Relaxed structures: LuPtSi

In LuPtSi, a fraction x of the Pt atoms was replaced by Pd. Every composition used one cell of 12 atoms with 4 of these sites, and the atoms and the lattice relaxed.

LuPtSi (Fdd2), relaxed in r2SCAN (VASP) (doubtful: the differences between the cells may be largely numerical noise or rounding):
{"group": "Fdd2", "cell": {"a": 5.684, "b": 5.685, "c": 14.286}, "sites": [["Lu", "8a", 0, 0, 0.0003], ["Pt", "8a", 0, 0, 0.585], ["Si", "8a", 0, 0, 0.4199]]}

LuPtSi (started in Fdd2), relaxed in PBEsol (VASP) (doubtful: it relaxed to a cell whose proportions differ from the given one's by over 8%):
{"group": "I4_1md", "cell": {"a": 3.983, "c": 14.285}, "sites": [["Lu", "4a", 0, 0, 0.9996], ["Pt", "4a", 0, 0, 0.4154], ["Si", "4a", 0, 0, 0.5798]]}

Lu4PdPt3Si4 (C2), relaxed in PBEsol (VASP) (doubtful: it relaxed to a cell whose proportions differ from the given one's by over 8%):
{"group": "C2", "cell": {"a": 5.632, "b": 14.275, "c": 5.633, "beta": 90.14}, "sites": [["Lu", "2a", 0, 0.0002, 0], ["Lu", "2b", 0, 0.4994, 0.5], ["Lu", "4c", 0.2492, 0.251, 0.7495], ["Pd", "2a", 0, 0.5846, 0], ["Pt", "2b", 0, 0.0849, 0.5], ["Pt", "4c", 0.2488, 0.8345, 0.7503], ["Si", "2a", 0, 0.4202, 0], ["Si", "2b", 0, 0.9206, 0.5], ["Si", "4c", 0.2496, 0.6699, 0.7502]]}

Lu2PdPtSi2 (Pc), relaxed in PBEsol (VASP) (doubtful: it relaxed to a cell whose proportions differ from the given one's by over 8%):
{"group": "Pc", "cell": {"a": 5.629, "b": 5.628, "c": 7.674, "beta": 111.52}, "sites": [["Lu", "2a", 0.5016, 0.1255, 0.0018], ["Lu", "2a", 0.9992, 0.3756, 0.5001], ["Pd", "2a", 0.0858, 0.1247, 0.1688], ["Pt", "2a", 0.5838, 0.3747, 0.6696], ["Si", "2a", 0.4197, 0.3751, 0.3407], ["Si", "2a", 0.9204, 0.1245, 0.8398]]}

Lu4Pd3PtSi4 (C2), relaxed in PBEsol (VASP) (doubtful: it relaxed to a cell whose proportions differ from the given one's by over 8%):
{"group": "C2", "cell": {"a": 5.624, "b": 14.288, "c": 5.624, "beta": 90.11}, "sites": [["Lu", "2a", 0, 0.0007, 0], ["Lu", "2b", 0, 0.5017, 0.5], ["Lu", "4c", 0.2493, 0.7498, 0.7505], ["Pd", "2b", 0, 0.0841, 0.5], ["Pd", "4c", 0.2487, 0.3347, 0.7496], ["Pt", "2a", 0, 0.5846, 0], ["Si", "2a", 0, 0.4202, 0], ["Si", "2b", 0, 0.9196, 0.5], ["Si", "4c", 0.2493, 0.1704, 0.7497]]}

LuPdSi (Fdd2), relaxed in r2SCAN (VASP):
{"group": "Fdd2", "cell": {"a": 5.68, "b": 5.681, "c": 14.302}, "sites": [["Lu", "8a", 0, 0, 0.0005], ["Pd", "8a", 0, 0, 0.5849], ["Si", "8a", 0, 0, 0.4198]]}

LuPdSi (Fdd2), relaxed in PBEsol (VASP) (doubtful: it relaxed to a cell whose proportions differ from the given one's by over 8%):
{"group": "Fdd2", "cell": {"a": 5.615, "b": 5.616, "c": 14.312}, "sites": [["Lu", "8a", 0, 0, 0.0005], ["Pd", "8a", 0, 0, 0.5844], ["Si", "8a", 0, 0, 0.4202]]}
